Crystal record: KAuO (I4/mmm)

KAuO was modelled from KCuO (I-4m2) by replacing Cu by Au.

Method
The DFT code relaxed the cell in HSE06, with the DFT code's soft PAW datasets, plane waves to 420 eV, Gaussian smearing of 0.02 eV, and energies, forces and stresses corrected to twice the k-points along each axis by r2SCAN's change. A copy was also relaxed with r2SCAN, the machine-learned potential MACE-MPA-0 and r2SCAN+rVV10.

Computing times, on virtual CPUs of a shared Intel Xeon server
Method | k-points | One run
HSE06 | 4×4×4 | 2.3 min on 4 CPUs
r2SCAN | 5×5×5 | 3.8 min on 2 CPUs
r2SCAN+rVV10 | 5×5×5 | 1.8 min on 1 CPU
HISS | 3×3×3 | 1.9 min on 2 CPUs
MACE-MPA-0 | n/a | under 1 s on 1 CPU
One run is the wall time to compute the 12-atom cell from scratch, at fixed geometry with those k-points, plus any analysis of its bands, orbitals and charges, which differs between methods. Semilocal runs correct the energies, forces and stresses of HSE06 and HISS for a coarse k-mesh, and a single run's time leaves them out.

Properties
Band gap (eV): HSE06 gives 2.76, r2SCAN gives 1.83, r2SCAN+rVV10 gives 1.74
Formation energy (eV/atom): HSE06 gives −0.828, r2SCAN gives −0.959, MACE-MPA-0 gives −0.970, r2SCAN+rVV10 gives −0.946
Volume per atom (Å³): HSE06 gives 22.27, r2SCAN gives 21.65, MACE-MPA-0 gives 23.50, r2SCAN+rVV10 gives 21.05
Bulk modulus (GPa): MACE-MPA-0 gives 32
Harmonic-mean electron mass (m_e): r2SCAN gives 0.567, r2SCAN+rVV10 gives 0.550
Harmonic-mean hole mass (m_e): r2SCAN gives 3.68, r2SCAN+rVV10 gives 3.43
Shear modulus (GPa): MACE-MPA-0 gives 15
Debye temperature from elasticity (K): MACE-MPA-0 gives 184
Highest TO phonon at Γ (cm⁻¹): HSE06 gives 555, r2SCAN gives 555, MACE-MPA-0 gives 515

In HSE06 the gap is indirect. The hybrid HISS in a DFT program disagrees on the harmonic-mean hole mass, giving 1.94 m_e.

Stability
At 0 K, HSE06 finds no imaginary vibration at the zone centre.

Structure
The crystal is tetragonal, I4/mmm (No. 139), with a = 9.820 Å, c = 5.541 Å. Its sites are O 8j (0.208, 1/2, 0); K 8i (0, 0.315, 0); Au 8h (0.349, 0.349, 0). K has 4 O at 2.74 to 2.78 Å.